Relaxed structures from a DFT study of In2O3 (Ia-3) with Ga on 3.12% of the In sites (9.5×10²⁰ cm⁻³); periodic array of neutral dopants, site beside 6 O, at the undoped r2SCAN lattice

They can include metastable forms, forms that only their symmetry keeps from distorting, and reference structures, such as a clean host or a free molecule. Many lattices were held, and may come from another functional.

A doped cell (1 Ga, 31 In and 48 O atoms), relaxed in r2SCAN on the undoped crystal's lattice:
80
Lattice="10.1568 0 0 0 10.1568 0 0 0 10.1568" pbc="T T T"
In 10.153 0.001 0
In 2.537 2.879 0.004
In 5.075 10.147 -0.001
O 3.653 1.338 0.971
O 6.506 3.729 0.987
O 1.418 6.413 0.955
O 8.729 8.804 0.957
O 9.178 1.432 1.339
O 0.954 3.655 1.337
O 6.054 6.496 1.314
O 4.105 8.728 1.339
O 6.416 0.968 1.418
O 3.739 4.109 1.419
O 8.817 6.036 1.41
O 1.34 9.184 1.422
In 5.079 2.542 2.207
In 10.152 7.614 2.188
In 2.878 0 2.539
In 7.954 0 2.539
In 2.194 5.078 2.539
In 7.276 5.078 2.539
In 10.152 2.543 2.89
In 5.079 7.615 2.871
O 1.34 0.972 3.657
O 4.105 1.429 3.739
O 8.817 4.121 3.668
O 3.739 6.048 3.66
O 0.954 6.502 3.741
O 9.178 8.725 3.74
O 6.416 9.188 3.66
O 6.054 3.661 3.764
O 8.729 1.353 4.121
O 1.418 3.744 4.123
O 6.506 6.428 4.091
O 3.653 8.819 4.107
In 5.075 0.01 5.079
In 10.153 -0.001 5.078
In 2.542 2.206 5.085
In 7.635 2.916 5.115
In 5.113 5.097 5.104
In 10.135 5.094 5.103
In 2.537 7.278 5.075
In 7.611 7.947 5.096
O 6.503 1.366 6.054
O 3.693 3.744 6.05
O 8.64 6.364 6.134
O 1.412 8.814 6.051
O 0.953 1.439 6.417
O 4.11 6.507 6.42
O 6.042 8.746 6.418
O 3.732 0.981 6.507
O 9.157 3.741 6.481
O 1.341 6.054 6.502
O 8.811 9.176 6.504
O 6.507 4.174 6.574
In 5.106 2.56 7.28
In 10.134 7.596 7.281
In 2.188 0 7.618
In 7.271 0 7.618
In 2.886 5.078 7.618
Ga 7.957 5.078 7.618
In 10.134 2.561 7.954
In 5.106 7.597 7.955
O 8.811 0.981 8.731
O 1.341 4.102 8.733
O 6.507 5.983 8.661
O 3.732 9.175 8.728
O 6.042 1.41 8.817
O 4.11 3.65 8.815
O 9.157 6.415 8.754
O 0.953 8.717 8.818
O 8.64 3.793 9.101
O 1.412 1.343 9.184
O 3.693 6.413 9.185
O 6.503 8.791 9.181
In 7.611 2.21 10.139
In 5.113 5.06 10.132
In 10.135 5.062 10.132
In 7.635 7.241 10.12
In 2.542 7.951 10.15

A doped cell (1 Ga, 31 In and 48 O atoms), relaxed in r2SCAN on the undoped crystal's lattice:
80
Lattice="10.1568 0 0 0 10.1568 0 0 0 10.1568" pbc="T T T"
Ga 0.001 0 0
In 5.079 0 -0.001
In 7.656 2.155 0.022
In 2.521 2.866 0.011
In 0 5.078 0
In 5.079 5.078 -0.001
O 8.817 8.864 0.865
O 3.678 1.35 0.964
O 6.518 3.727 0.968
O 1.424 6.449 0.961
O 9.293 1.339 1.291
O 6.053 6.512 1.334
O 4.08 8.739 1.34
O 1.289 9.296 1.337
O 6.447 0.96 1.424
O 0.965 3.678 1.351
O 3.733 4.111 1.423
O 8.817 6.075 1.418
In 5.09 2.542 2.196
In 0.021 7.655 2.156
In 2.866 0.011 2.521
In 2.196 5.09 2.542
In 7.281 5.084 2.533
In 8.001 10.135 2.501
In 0.011 2.521 2.866
In 5.072 7.623 2.876
O 8.822 4.104 3.644
O 6.43 9.188 3.639
O 1.351 0.964 3.677
O 4.11 1.425 3.733
O 6.053 3.658 3.737
O 3.737 6.053 3.658
O 0.969 6.517 3.727
O 9.196 8.732 3.71
O 8.739 1.34 4.08
O 1.424 3.734 4.11
O 6.499 6.42 4.103
O 3.645 8.822 4.103
In 0 0 5.078
In 5.079 0.001 5.078
In 2.542 2.197 5.09
In 7.624 2.876 5.072
In 0 5.078 5.078
In 5.079 5.078 5.078
In 2.534 7.281 5.085
In 7.614 7.961 5.067
O 8.733 6.423 6.047
O 6.513 1.335 6.053
O 3.657 3.738 6.053
O 1.419 8.818 6.076
O 0.961 1.425 6.447
O 9.189 3.639 6.43
O 4.104 6.499 6.42
O 6.046 8.733 6.423
O 3.727 0.969 6.517
O 6.42 4.104 6.499
O 1.335 6.053 6.512
O 8.807 9.192 6.479
In 5.085 2.534 7.28
In 10.146 7.636 7.291
In 2.876 5.072 7.623
In 7.961 5.066 7.615
In 7.291 10.145 7.635
In 2.156 0.023 7.655
In 10.135 2.501 8.001
In 5.067 7.615 7.96
O 1.339 4.081 8.739
O 6.423 6.047 8.732
O 3.709 9.196 8.732
O 8.866 0.863 8.819
O 6.076 1.418 8.816
O 4.103 3.643 8.822
O 9.193 6.478 8.807
O 0.863 8.82 8.866
O 8.732 3.71 9.197
O 3.64 6.43 9.188
O 6.479 8.807 9.192
O 1.338 1.292 9.294
In 7.635 7.29 10.145
In 2.501 8.001 10.134
